Relaxed structures: Pb2STe

The S and Te atoms of Pb2STe were arranged in different patterns on the sites that they share. All patterns used one cell of 16 atoms with 8 of these sites, and the atoms and the lattice relaxed.

Pb2STe (Fddd), I41/amd order, relaxed in HSE06 (VASP):
{"group": "Fddd", "origin": 2, "cell": {"a": 8.903, "b": 8.908, "c": 12.425}, "sites": [["Pb", "16g", 0.125, 0.125, 0.3906], ["S", "8b", 0.125, 0.125, 0.625], ["Te", "8a", 0.125, 0.125, 0.125]]}

Pb2STe (Fddd), I41/amd order, relaxed in PBEsol (VASP) (doubtful: it relaxed to a cell whose proportions differ from the given one's by over 8%):
{"group": "Fddd", "origin": 2, "cell": {"a": 8.801, "b": 8.802, "c": 12.298}, "sites": [["Pb", "16g", 0.125, 0.125, 0.36], ["S", "8a", 0.125, 0.125, 0.125], ["Te", "8b", 0.125, 0.125, 0.625]]}

Pb2STe (started in Fddd), I41/amd order, relaxed in r2SCAN (VASP):
{"group": "I4_1/amd", "origin": 2, "cell": {"a": 6.308, "c": 12.457}, "sites": [["Pb", "8e", 0, 0.25, 0.1095], ["S", "4a", 0, 0.25, 0.875], ["Te", "4b", 0, 0.25, 0.375]]}

Pb2STe (C2/m), relaxed in HSE06 (VASP):
{"group": "C2/m", "cell": {"a": 7.635, "b": 4.409, "c": 7.642, "beta": 109.46}, "sites": [["Pb", "4i", 0.2417, 0.5, 0.225], ["S", "2a", 0, 0, 0], ["Te", "2d", 0, 0.5, 0.5]]}

Pb2STe (C2/m), relaxed in r2SCAN (VASP):
{"group": "C2/m", "cell": {"a": 7.661, "b": 4.423, "c": 7.644, "beta": 109.51}, "sites": [["Pb", "4i", 0.2414, 0.5, 0.2245], ["S", "2a", 0, 0, 0], ["Te", "2d", 0, 0.5, 0.5]]}

Pb2STe (Cmmm), relaxed in HSE06 (VASP):
{"group": "Cmmm", "cell": {"a": 8.795, "b": 12.545, "c": 8.827}, "sites": [["Pb", "4g", 0.2358, 0, 0], ["Pb", "4h", 0.2296, 0, 0.5], ["Pb", "8n", 0, 0.2422, 0.2297], ["S", "4e", 0.25, 0.25, 0], ["S", "4k", 0, 0, 0.2441], ["Te", "4f", 0.25, 0.25, 0.5], ["Te", "4l", 0, 0.5, 0.2517]]}

Pb2STe (Cmmm), relaxed in PBEsol (VASP) (doubtful: it relaxed to a cell whose proportions differ from the given one's by over 8%):
{"group": "Cmmm", "cell": {"a": 8.704, "b": 12.398, "c": 8.725}, "sites": [["Pb", "4g", 0.2363, 0, 0], ["Pb", "4h", 0.2273, 0, 0.5], ["Pb", "8n", 0, 0.2416, 0.2293], ["S", "4e", 0.25, 0.25, 0], ["S", "4k", 0, 0, 0.2448], ["Te", "4f", 0.25, 0.25, 0.5], ["Te", "4l", 0, 0.5, 0.2526]]}

Pb2STe (Cmmm), relaxed in r2SCAN (VASP):
{"group": "Cmmm", "cell": {"a": 8.819, "b": 12.567, "c": 8.842}, "sites": [["Pb", "4g", 0.2359, 0, 0], ["Pb", "4h", 0.2289, 0, 0.5], ["Pb", "8n", 0, 0.242, 0.2295], ["S", "4e", 0.25, 0.25, 0], ["S", "4k", 0, 0, 0.2449], ["Te", "4f", 0.25, 0.25, 0.5], ["Te", "4l", 0, 0.5, 0.2509]]}
